Trigonal SnGeSi2O8 from first principles

This crystal was derived from GeSiO4 (P321; itself made from SiO2 by substitution) by replacing 50% of the Ge by Sn in an ordered pattern, then rearranging the Sn and Ge atoms into a pattern of space group P321.

The geometry is from PBEsol (VASP, 520 eV cutoff) under symmetry constraints. Single-point runs followed with the hybrid HSE06@PBE (GPAW). Values from the machine-learned potential MACE-MPA-0 follow a separate relaxation.

Computing times, on virtual CPUs of a shared server
Method | k-points | One run
PBEsol (VASP) | 5×5×1 | not given
r2SCAN (VASP) | 5×5×1 | not given
HSE06@PBE (GPAW) | 3×3×1 | 3.2 min on 8 CPUs
MACE-MPA-0 | n/a | under 1 s on 1 CPU
One run is the wall time to compute the 24-atom cell from scratch, at fixed geometry with those k-points, plus any analysis of its bands, orbitals and charges, which differs between methods.

A machine-learned potential finds that this structure, once disturbed, distorts and gains at least 18 meV per atom.

data_SnGeSi2O8
_symmetry_space_group_name_H-M 'P321'
_symmetry_Int_Tables_number 150
_cell_length_a 5.236
_cell_length_b 5.236
_cell_length_c 18.417
_cell_angle_alpha 90
_cell_angle_beta 90
_cell_angle_gamma 120
loop_
_atom_site_label
_atom_site_fract_x
_atom_site_fract_y
_atom_site_fract_z
O1 0.0235 0.3501 0.257
O2 0 0.5453 0
O3 0 0.5441 0.5
O4 0.6667 0.3333 0.1165
O5 0.3333 0.6667 0.3837
Si1 0.6667 0.3333 0.029
Si2 0.3333 0.6667 0.4712
Sn1 0.6667 0.3333 0.2202
Ge1 0.3333 0.6667 0.2902

Band gap (eV): PBEsol gives 2.87, HSE06@PBE gives 4.74
Formation energy (eV/atom): PBEsol gives −2.180, MACE-MPA-0 gives −2.286
Volume per atom (Å³): PBEsol gives 18.22, MACE-MPA-0 gives 18.80
Harmonic-mean electron mass (m_e): PBEsol gives 0.579

In PBEsol the gap is nearly direct in this ordered cell; the valence edge is mainly O p; the conduction edge is mainly O p, Sn s and O s.

At 0 K, MACE-MPA-0 finds it unstable, with imaginary vibration at the zone centre (down to 85i cm⁻¹).